Relaxed structures: Co21Ga2B6

In Co21Ga2B6, one Co atom in 21 (next to 2 B) was replaced by Fe, Ni or Ir. All runs used one cell of 29 atoms, in which the atoms and the lattice relaxed.

Co21Ga2B6 (Fm-3m), spin-polarized, relaxed in PBEsol:
{"group": "Fm-3m", "cell": {"a": 10.318}, "sites": [["B", "24e", 0, 0, 0.277], ["Co", "4a", 0, 0, 0], ["Co", "32f", 0.1181, 0.1181, 0.3819], ["Co", "48h", 0, 0.1682, 0.1682], ["Ga", "8c", 0.25, 0.25, 0.25]]}

Co21Ga2B6 (Fm-3m), spin-polarized, relaxed in HSE06 (doubtful):
{"group": "Fm-3m", "cell": {"a": 10.599}, "sites": [["B", "24e", 0, 0, 0.2574], ["Co", "4a", 0, 0, 0], ["Co", "32f", 0.1137, 0.1137, 0.3863], ["Co", "48h", 0, 0.1732, 0.1732], ["Ga", "8c", 0.25, 0.25, 0.25]]}

Fe substituting for Co (next to 2 B) in Co21Ga2B6 (Fm-3m), 1 in 21, spin-polarized, relaxed in PBEsol:
{"group": "Imm2", "cell": {"a": 7.326, "b": 10.297, "c": 7.3}, "sites": [["B", "4c", 0.2175, 0.5, 0.223], ["B", "4c", 0.2226, 0.5, 0.7777], ["B", "4d", 0, 0.2756, 0.9989], ["Co", "2a", 0, 0, 0.0003], ["Co", "2a", 0, 0, 0.3365], ["Co", "4c", 0.1638, 0.5, 0.5004], ["Co", "4d", 0, 0.3808, 0.2355], ["Co", "4d", 0, 0.3819, 0.7649], ["Co", "8e", 0.168, 0.1678, 0.1684], ["Co", "8e", 0.1694, 0.1672, 0.831], ["Co", "8e", 0.2362, 0.3814, 0.0002], ["Fe", "2a", 0, 0, 0.6626], ["Ga", "4d", 0, 0.2505, 0.5006]]}

Fe substituting for Co (next to 2 B) in Co21Ga2B6 (Fm-3m), 1 in 21, spin-polarized, relaxed in HSE06 (doubtful):
{"group": "Imm2", "cell": {"a": 7.549, "b": 10.698, "c": 7.552}, "sites": [["B", "4c", 0.2149, 0.5, 0.2227], ["B", "4c", 0.2303, 0.5, 0.7771], ["B", "4d", 0, 0.2781, 0.9979], ["Co", "2a", 0, 0, 0.3379], ["Co", "2a", 0, 0, 0.9958], ["Co", "4c", 0.1612, 0.5, 0.4968], ["Co", "4d", 0, 0.3785, 0.2382], ["Co", "4d", 0, 0.3893, 0.7725], ["Co", "8e", 0.1706, 0.1685, 0.1658], ["Co", "8e", 0.1728, 0.1707, 0.8302], ["Co", "8e", 0.238, 0.382, 0.0003], ["Fe", "2a", 0, 0, 0.6525], ["Ga", "4d", 0, 0.267, 0.5092]]}

Ni substituting for Co (next to 2 B) in Co21Ga2B6 (Fm-3m), 1 in 21, spin-polarized, relaxed in PBEsol:
{"group": "Imm2", "cell": {"a": 7.287, "b": 10.328, "c": 7.301}, "sites": [["B", "4c", 0.2231, 0.5, 0.7767], ["B", "4c", 0.2232, 0.5, 0.2239], ["B", "4d", 0, 0.2784, 0.0011], ["Co", "2a", 0, 0, 0.3321], ["Co", "2a", 0, 0, 0.9987], ["Co", "4c", 0.1638, 0.5, 0.5001], ["Co", "4d", 0, 0.382, 0.7635], ["Co", "4d", 0, 0.3822, 0.2369], ["Co", "8e", 0.1683, 0.1692, 0.8334], ["Co", "8e", 0.1686, 0.1684, 0.1675], ["Co", "8e", 0.2363, 0.3823, 0], ["Ga", "4d", 0, 0.2502, 0.4998], ["Ni", "2a", 0, 0, 0.6615]]}

Ni substituting for Co (next to 2 B) in Co21Ga2B6 (Fm-3m), 1 in 21, spin-polarized, relaxed in HSE06 (doubtful):
{"group": "Imm2", "cell": {"a": 7.432, "b": 10.807, "c": 7.435}, "sites": [["B", "4c", 0.2411, 0.5, 0.7598], ["B", "4c", 0.2462, 0.5, 0.2386], ["B", "4d", 0, 0.2699, 0.0049], ["Co", "2a", 0, 0, 0.0011], ["Co", "2a", 0, 0, 0.3465], ["Co", "4c", 0.155, 0.5, 0.4974], ["Co", "4d", 0, 0.3889, 0.2221], ["Co", "4d", 0, 0.3901, 0.7699], ["Co", "8e", 0.1684, 0.174, 0.8266], ["Co", "8e", 0.1757, 0.1739, 0.1704], ["Co", "8e", 0.2337, 0.3857, 0.0044], ["Ga", "4d", 0, 0.2553, 0.5016], ["Ni", "2a", 0, 0, 0.6584]]}

Ir substituting for Co (next to 2 B) in Co21Ga2B6 (Fm-3m), 1 in 21, spin-polarized, relaxed in PBEsol:
{"group": "Imm2", "cell": {"a": 7.322, "b": 10.342, "c": 7.375}, "sites": [["B", "4c", 0.2143, 0.5, 0.224], ["B", "4c", 0.2226, 0.5, 0.7752], ["B", "4d", 0, 0.2769, 0.9995], ["Co", "2a", 0, 0, 0.0055], ["Co", "2a", 0, 0, 0.3316], ["Co", "4c", 0.1626, 0.5, 0.501], ["Co", "4d", 0, 0.3805, 0.2347], ["Co", "4d", 0, 0.3819, 0.7638], ["Co", "8e", 0.1688, 0.1685, 0.1677], ["Co", "8e", 0.171, 0.1697, 0.8364], ["Co", "8e", 0.2347, 0.382, 0.9972], ["Ga", "4d", 0, 0.252, 0.499], ["Ir", "2a", 0, 0, 0.6634]]}
